Relaxed structures: Pt5SSe8Te

Biaxial strain was applied to Pt5SSe8Te in the (0001) plane. Positive strain is tensile. The atoms and the rest of the lattice relaxed, so that the only stress is the imposed one.

Pt5SSe8Te (P3m1), +0.75% biaxial strain in the (0001) plane, relaxed in r2SCAN+D3(BJ) (VASP):
{"group": "P3m1", "cell": {"a": 3.773, "c": 25.538}, "sites": [["Pt", "1b", "1/3", "2/3", 0.0039], ["Pt", "1b", "1/3", "2/3", 0.2026], ["Pt", "1b", "1/3", "2/3", 0.4011], ["Pt", "1b", "1/3", "2/3", 0.5893], ["Pt", "1b", "1/3", "2/3", 0.8065], ["S", "1a", 0, 0, 0.4456], ["Se", "1a", 0, 0, 0.0537], ["Se", "1a", 0, 0, 0.2524], ["Se", "1a", 0, 0, 0.6391], ["Se", "1a", 0, 0, 0.8582], ["Se", "1c", "2/3", "1/3", 0.1527], ["Se", "1c", "2/3", "1/3", 0.3521], ["Se", "1c", "2/3", "1/3", 0.5393], ["Se", "1c", "2/3", "1/3", 0.954], ["Te", "1c", "2/3", "1/3", 0.7495]]}

Pt5SSe8Te (P3m1), +0.75% biaxial strain in the (0001) plane, relaxed in rev-vdW-DF2 (VASP):
{"group": "P3m1", "cell": {"a": 3.827, "c": 24.502}, "sites": [["Pt", "1b", "1/3", "2/3", 0.0043], ["Pt", "1b", "1/3", "2/3", 0.2035], ["Pt", "1b", "1/3", "2/3", 0.4015], ["Pt", "1b", "1/3", "2/3", 0.5904], ["Pt", "1b", "1/3", "2/3", 0.8041], ["S", "1a", 0, 0, 0.4476], ["Se", "1a", 0, 0, 0.0561], ["Se", "1a", 0, 0, 0.2554], ["Se", "1a", 0, 0, 0.642], ["Se", "1a", 0, 0, 0.8579], ["Se", "1c", "2/3", "1/3", 0.1516], ["Se", "1c", "2/3", "1/3", 0.3504], ["Se", "1c", "2/3", "1/3", 0.5382], ["Se", "1c", "2/3", "1/3", 0.9524], ["Te", "1c", "2/3", "1/3", 0.7449]]}

Pt5SSe8Te (P3m1), +1.5% biaxial strain in the (0001) plane, relaxed in r2SCAN+D3(BJ) (VASP):
{"group": "P3m1", "cell": {"a": 3.801, "c": 25.065}, "sites": [["Pt", "1b", "1/3", "2/3", 0.0037], ["Pt", "1b", "1/3", "2/3", 0.2027], ["Pt", "1b", "1/3", "2/3", 0.4016], ["Pt", "1b", "1/3", "2/3", 0.5903], ["Pt", "1b", "1/3", "2/3", 0.805], ["S", "1a", 0, 0, 0.4464], ["Se", "1a", 0, 0, 0.0539], ["Se", "1a", 0, 0, 0.2529], ["Se", "1a", 0, 0, 0.6404], ["Se", "1a", 0, 0, 0.8572], ["Se", "1c", "2/3", "1/3", 0.1525], ["Se", "1c", "2/3", "1/3", 0.3522], ["Se", "1c", "2/3", "1/3", 0.5399], ["Se", "1c", "2/3", "1/3", 0.9535], ["Te", "1c", "2/3", "1/3", 0.7478]]}

Pt5SSe8Te (P3m1), +1.5% biaxial strain in the (0001) plane, relaxed in rev-vdW-DF2 (VASP):
{"group": "P3m1", "cell": {"a": 3.855, "c": 24.235}, "sites": [["Pt", "1b", "1/3", "2/3", 0.0042], ["Pt", "1b", "1/3", "2/3", 0.2035], ["Pt", "1b", "1/3", "2/3", 0.4016], ["Pt", "1b", "1/3", "2/3", 0.5906], ["Pt", "1b", "1/3", "2/3", 0.8037], ["S", "1a", 0, 0, 0.4477], ["Se", "1a", 0, 0, 0.056], ["Se", "1a", 0, 0, 0.2553], ["Se", "1a", 0, 0, 0.6421], ["Se", "1a", 0, 0, 0.8576], ["Se", "1c", "2/3", "1/3", 0.1516], ["Se", "1c", "2/3", "1/3", 0.3506], ["Se", "1c", "2/3", "1/3", 0.5384], ["Se", "1c", "2/3", "1/3", 0.9524], ["Te", "1c", "2/3", "1/3", 0.7447]]}

Pt5SSe8Te (P3m1), +2.25% biaxial strain in the (0001) plane, relaxed in r2SCAN+D3(BJ) (VASP):
{"group": "P3m1", "cell": {"a": 3.829, "c": 24.642}, "sites": [["Pt", "1b", "1/3", "2/3", 0.0038], ["Pt", "1b", "1/3", "2/3", 0.203], ["Pt", "1b", "1/3", "2/3", 0.4017], ["Pt", "1b", "1/3", "2/3", 0.5908], ["Pt", "1b", "1/3", "2/3", 0.8041], ["S", "1a", 0, 0, 0.4468], ["Se", "1a", 0, 0, 0.0543], ["Se", "1a", 0, 0, 0.2535], ["Se", "1a", 0, 0, 0.641], ["Se", "1a", 0, 0, 0.8566], ["Se", "1c", "2/3", "1/3", 0.1525], ["Se", "1c", "2/3", "1/3", 0.3521], ["Se", "1c", "2/3", "1/3", 0.54], ["Se", "1c", "2/3", "1/3", 0.9533], ["Te", "1c", "2/3", "1/3", 0.7466]]}

Pt5SSe8Te (P3m1), +2.25% biaxial strain in the (0001) plane, relaxed in rev-vdW-DF2 (VASP):
{"group": "P3m1", "cell": {"a": 3.884, "c": 23.979}, "sites": [["Pt", "1b", "1/3", "2/3", 0.0043], ["Pt", "1b", "1/3", "2/3", 0.2035], ["Pt", "1b", "1/3", "2/3", 0.4015], ["Pt", "1b", "1/3", "2/3", 0.5908], ["Pt", "1b", "1/3", "2/3", 0.8035], ["S", "1a", 0, 0, 0.4475], ["Se", "1a", 0, 0, 0.056], ["Se", "1a", 0, 0, 0.2553], ["Se", "1a", 0, 0, 0.6422], ["Se", "1a", 0, 0, 0.8573], ["Se", "1c", "2/3", "1/3", 0.1517], ["Se", "1c", "2/3", "1/3", 0.3507], ["Se", "1c", "2/3", "1/3", 0.5386], ["Se", "1c", "2/3", "1/3", 0.9526], ["Te", "1c", "2/3", "1/3", 0.7445]]}

Pt5SSe8Te (P3m1), +2.25% biaxial strain in the (0001) plane, other dimensions held, relaxed in r2SCAN+D3(BJ) (VASP):
{"group": "P3m1", "cell": {"a": 3.829, "c": 26.002}, "sites": [["Pt", "1b", "1/3", "2/3", 0.0044], ["Pt", "1b", "1/3", "2/3", 0.2024], ["Pt", "1b", "1/3", "2/3", 0.4005], ["Pt", "1b", "1/3", "2/3", 0.588], ["Pt", "1b", "1/3", "2/3", 0.8079], ["S", "1a", 0, 0, 0.4434], ["Se", "1a", 0, 0, 0.0525], ["Se", "1a", 0, 0, 0.2505], ["Se", "1a", 0, 0, 0.6361], ["Se", "1a", 0, 0, 0.8578], ["Se", "1c", "2/3", "1/3", 0.1542], ["Se", "1c", "2/3", "1/3", 0.3533], ["Se", "1c", "2/3", "1/3", 0.5399], ["Se", "1c", "2/3", "1/3", 0.9563], ["Te", "1c", "2/3", "1/3", 0.7528]]}

Pt5SSe8Te (P3m1), +2.25% biaxial strain in the (0001) plane, other dimensions held, relaxed in rev-vdW-DF2 (VASP):
{"group": "P3m1", "cell": {"a": 3.884, "c": 24.776}, "sites": [["Pt", "1b", "1/3", "2/3", 0.0041], ["Pt", "1b", "1/3", "2/3", 0.2033], ["Pt", "1b", "1/3", "2/3", 0.4016], ["Pt", "1b", "1/3", "2/3", 0.5906], ["Pt", "1b", "1/3", "2/3", 0.8039], ["S", "1a", 0, 0, 0.4465], ["Se", "1a", 0, 0, 0.0545], ["Se", "1a", 0, 0, 0.2538], ["Se", "1a", 0, 0, 0.6408], ["Se", "1a", 0, 0, 0.8564], ["Se", "1c", "2/3", "1/3", 0.1528], ["Se", "1c", "2/3", "1/3", 0.352], ["Se", "1c", "2/3", "1/3", 0.5398], ["Se", "1c", "2/3", "1/3", 0.9536], ["Te", "1c", "2/3", "1/3", 0.7464]]}
